Relaxed structures: RuWO5

One point defect at a time was put into RuWO5: O vacancy (next to 2 Ru and 1 W); Ru vacancy. The perfect cell has 28 atoms. Its lattice was held, and the atoms relaxed.

A neutral O vacancy (next to 2 Ru and 1 W) in RuWO5 (Amm2), 28-atom cell, relaxed in r2SCAN (VASP):
27
Lattice="1.9107 -3.7365 -6.1911 -2.0108 3.7365 -6.1593 7.8431 0 -0.0636" pbc="T T T"
O 2.848 0 -11.457
O 6.77 0 -11.502
W 4.808 -0.002 -11.17
W 0.894 0.002 -11.138
O 4.867 0.067 -9.38
O 0.864 -0.067 -9.347
O 4.96 -1.838 -7.437
O 8.645 -1.845 -7.431
Ru 0.842 -0.006 -7.39
Ru 4.921 0.006 -7.423
O 0.803 1.838 -7.403
O 4.961 1.845 -7.401
O 2.885 0 -6.966
O 0.917 0.005 -5.279
O 4.88 -0.005 -5.312
O 6.821 -1.841 -5.195
O 6.821 1.841 -5.195
O 2.9 -1.876 -4.997
W 2.901 0 -4.966
O 2.901 1.876 -4.997
W 6.823 0 -4.943
O 2.916 0 -3.17
O 6.837 0 -3.193
Ru 2.931 0 -1.241
Ru 6.853 0 -1.234
O 4.893 -0.1 -0.84
O 0.976 0.1 -0.808

A neutral O vacancy (next to 2 Ru and 1 W) in RuWO5 (Amm2), 28-atom cell, relaxed in PBEsol (VASP):
27
Lattice="1.9045 -3.7333 -6.1616 -2.0042 3.7333 -6.1299 7.8175 0 -0.0634" pbc="T T T"
O 6.748 0 -11.467
O 2.839 0 -11.4
W 0.888 0.003 -11.083
W 4.795 -0.003 -11.114
O 0.837 -0.06 -9.284
O 4.876 0.06 -9.317
O 4.95 -1.838 -7.389
O 8.61 -1.846 -7.398
Ru 4.922 0.006 -7.379
O 0.794 1.838 -7.356
O 4.951 1.846 -7.368
Ru 0.823 -0.006 -7.345
O 2.875 0 -6.941
O 0.919 0.003 -5.259
O 4.859 -0.003 -5.291
O 6.798 -1.847 -5.165
O 6.799 1.847 -5.165
O 2.892 -1.874 -4.966
W 2.892 0 -4.951
W 6.801 0 -4.951
O 2.89 1.874 -4.966
O 6.815 0 -3.184
O 2.906 0 -3.142
Ru 2.922 0 -1.232
Ru 6.831 0 -1.247
O 4.879 -0.107 -0.846
O 0.971 0.107 -0.815

A neutral Ru vacancy in RuWO5 (Amm2), 28-atom cell, relaxed in r2SCAN (VASP):
27
Lattice="1.9107 -3.7365 -6.1911 -2.0108 3.7365 -6.1593 7.8431 0 -0.0636" pbc="T T T"
O 2.846 0.042 -11.47
O 6.772 -0.042 -11.501
W 4.812 0 -11.167
W 0.891 0 -11.006
O 4.826 0 -9.354
O 0.905 0 -9.304
O 4.838 -1.913 -7.459
O 4.846 1.913 -7.459
O 8.731 -2.038 -7.405
Ru 4.842 0 -7.422
O 0.953 2.038 -7.342
O 3.037 0.01 -6.971
O 6.655 -0.01 -7
O 4.859 0 -5.314
O 2.865 -1.886 -5.099
O 6.856 -1.873 -5.069
O 0.939 0 -5.134
W 6.895 0.009 -5.054
O -0.986 1.886 -5.068
W 2.828 -0.009 -5.021
O 2.867 1.873 -5.036
O 2.936 -0.021 -3.211
O 6.816 0.021 -3.242
Ru 2.9 -0.012 -1.273
Ru 6.884 0.012 -1.305
O 0.973 0 -0.894
O 4.896 0 -0.82

A neutral Ru vacancy in RuWO5 (Amm2), 28-atom cell, relaxed in PBEsol (VASP):
27
Lattice="1.9045 -3.7333 -6.1616 -2.0042 3.7333 -6.1299 7.8175 0 -0.0634" pbc="T T T"
O 6.75 -0.038 -11.451
O 2.837 0.038 -11.42
W 4.796 0 -11.11
W 0.888 0 -10.964
O 0.902 0 -9.254
O 4.811 0 -9.298
O 8.706 -2.033 -7.375
O 4.822 -1.899 -7.414
Ru 4.826 0 -7.376
O 4.83 1.899 -7.415
O 0.948 2.033 -7.312
O 3.016 0.01 -6.952
O 6.643 -0.01 -6.982
O 4.843 0 -5.295
O 2.86 -1.88 -5.073
O 0.936 0 -5.102
O 6.829 -1.871 -5.049
W 2.82 -0.008 -5.001
W 6.871 0.008 -5.033
O -0.988 1.88 -5.042
O 2.862 1.871 -5.017
O 2.928 -0.011 -3.183
O 6.793 0.011 -3.214
Ru 2.897 -0.011 -1.267
Ru 6.855 0.011 -1.299
O 0.97 0 -0.883
O 4.88 0 -0.828
